Computed properties of ReMoP2 (P-3m1)

ReMoP2 was modelled from WMoP2 (Cc; itself made from MoN by substitution) by rearranging the Mo and W atoms into a pattern of space group P-3m1, then replacing W by Re.

Structure relaxed by PBEsol in the program Quantum ESPRESSO. Relaxed separately: the machine-learned potential PET-MAD-S 1.6.

Computing times, on virtual CPUs of a shared server
Method | k-points | One run
PBEsol (Quantum ESPRESSO) | 14×14×6 | 2 min on 2 CPUs
MS2 (VASP) | 14×14×6 | not given
PET-MAD-S 1.6 | n/a | under 1 s on 1 CPU
One run is the wall time to compute the 4-atom cell from scratch, at fixed geometry with those k-points, plus any analysis of its bands, orbitals and charges, which differs between methods.

A machine-learned potential finds that this structure, once disturbed, distorts and gains at least 94 meV per atom. The density of states is a broadened average over interpolated bands, and can be 20% or more from the value at the Fermi level itself. The formation energy's elemental references include orthorhombic P. The Fermi velocity is from interpolated bands, which at times puts it 10 to 20% too low.

Property | PBEsol | PET-MAD-S 1.6
Formation energy (eV/atom) | −0.423 | −0.373
Volume per atom (Å³) | 13.99 | 14.29
Bulk modulus (GPa) | n/a | 222
Density of states at E_F (states/eV per atom) | 0.45 | n/a
Mean Fermi velocity (10⁵ m/s) | 5.6 | n/a

It has no band gap in PBEsol, and the states at the Fermi level are mainly Re d and Mo d.

At 0 K, PET-MAD-S 1.6 finds it unstable, with imaginary vibration in a supercell of 16 atoms (down to 71i cm⁻¹).

data_ReMoP2
_symmetry_space_group_name_H-M 'P-3m1'
_symmetry_Int_Tables_number 164
_cell_length_a 3.207
_cell_length_b 3.207
_cell_length_c 6.286
_cell_angle_alpha 90
_cell_angle_beta 90
_cell_angle_gamma 120
loop_
_atom_site_label
_atom_site_fract_x
_atom_site_fract_y
_atom_site_fract_z
P1 0.6667 0.3333 0.2476
Mo1 0 0 0.5
Re1 0 0 0